Relaxed structures: Sr2FeH6

One point defect at a time was put into Sr2FeH6: H vacancy; Fe vacancy; Fe interstitial. The perfect cell has 36 atoms. Its lattice was held, and the atoms relaxed.

Sr2FeH6 (Fm-3m), relaxed in r2SCAN (VASP):
{"group": "Fm-3m", "cell": {"a": 7.407}, "sites": [["Fe", "4a", 0, 0, 0], ["H", "24e", 0, 0, 0.2181], ["Sr", "8c", 0.25, 0.25, 0.25]]}

A neutral H vacancy in Sr2FeH6 (Fm-3m), 36-atom cell, spin-polarized, relaxed in r2SCAN (VASP):
{"group": "P4mm", "cell": {"a": 7.407, "c": 7.407}, "sites": [["Fe", "1a", 0, 0, 0.0001], ["Fe", "1b", 0.5, 0.5, 0.0042], ["Fe", "2c", 0, 0.5, 0.5015], ["H", "1a", 0, 0, 0.2179], ["H", "1a", 0, 0, 0.7817], ["H", "1b", 0.5, 0.5, 0.2247], ["H", "2c", 0, 0.5, 0.2832], ["H", "2c", 0, 0.5, 0.7193], ["H", "4e", 0, 0.2179, 0.0005], ["H", "4e", 0, 0.2818, 0.5006], ["H", "4f", 0.2184, 0.5, 0.5023], ["H", "4f", 0.2813, 0.5, 0.9923], ["Sr", "4d", 0.2476, 0.2476, 0.75], ["Sr", "4d", 0.2512, 0.2512, 0.2497]]}

A neutral H vacancy in Sr2FeH6 (Fm-3m), 36-atom cell, spin-polarized, relaxed in PBE (VASP):
{"group": "P4mm", "cell": {"a": 7.447, "c": 7.447}, "sites": [["Fe", "1a", 0, 0, 0.9998], ["Fe", "1b", 0.5, 0.5, 0.0048], ["Fe", "2c", 0, 0.5, 0.5017], ["H", "1a", 0, 0, 0.2168], ["H", "1a", 0, 0, 0.7821], ["H", "1b", 0.5, 0.5, 0.2243], ["H", "2c", 0, 0.5, 0.2841], ["H", "2c", 0, 0.5, 0.7188], ["H", "4e", 0, 0.2172, 0.0003], ["H", "4e", 0, 0.2826, 0.5007], ["H", "4f", 0.2177, 0.5, 0.5024], ["H", "4f", 0.2819, 0.5, 0.9922], ["Sr", "4d", 0.2476, 0.2476, 0.7499], ["Sr", "4d", 0.2513, 0.2513, 0.2497]]}

A neutral Fe vacancy in Sr2FeH6 (Fm-3m), 36-atom cell, spin-polarized, relaxed in r2SCAN (VASP):
{"group": "Pm-3m", "cell": {"a": 7.407}, "sites": [["Fe", "3c", 0, 0.5, 0.5], ["H", "6e", 0, 0, 0.2732], ["H", "6f", 0.2161, 0.5, 0.5], ["H", "12h", 0, 0.286, 0.5], ["Sr", "8g", 0.2385, 0.2385, 0.2385]]}

A neutral Fe vacancy in Sr2FeH6 (Fm-3m), 36-atom cell, spin-polarized, relaxed in PBE (VASP):
{"group": "Pm-3m", "cell": {"a": 7.447}, "sites": [["Fe", "3c", 0, 0.5, 0.5], ["H", "6e", 0, 0, 0.2732], ["H", "6f", 0.2162, 0.5, 0.5], ["H", "12h", 0, 0.2856, 0.5], ["Sr", "8g", 0.2385, 0.2385, 0.2385]]}

A neutral Fe interstitial in Sr2FeH6 (Fm-3m), 36-atom cell, spin-polarized, relaxed in r2SCAN (VASP):
{"group": "Pm-3m", "cell": {"a": 7.407}, "sites": [["Fe", "1a", 0, 0, 0], ["Fe", "1b", 0.5, 0.5, 0.5], ["Fe", "3c", 0, 0.5, 0.5], ["H", "6e", 0, 0, 0.2181], ["H", "6f", 0.2375, 0.5, 0.5], ["H", "12h", 0, 0.2814, 0.5], ["Sr", "8g", 0.248, 0.248, 0.248]]}

A neutral Fe interstitial in Sr2FeH6 (Fm-3m), 36-atom cell, spin-polarized, relaxed in PBE (VASP):
{"group": "Pm-3m", "cell": {"a": 7.447}, "sites": [["Fe", "1a", 0, 0, 0], ["Fe", "1b", 0.5, 0.5, 0.5], ["Fe", "3c", 0, 0.5, 0.5], ["H", "6e", 0, 0, 0.2174], ["H", "6f", 0.2377, 0.5, 0.5], ["H", "12h", 0, 0.282, 0.5], ["Sr", "8g", 0.248, 0.248, 0.248]]}
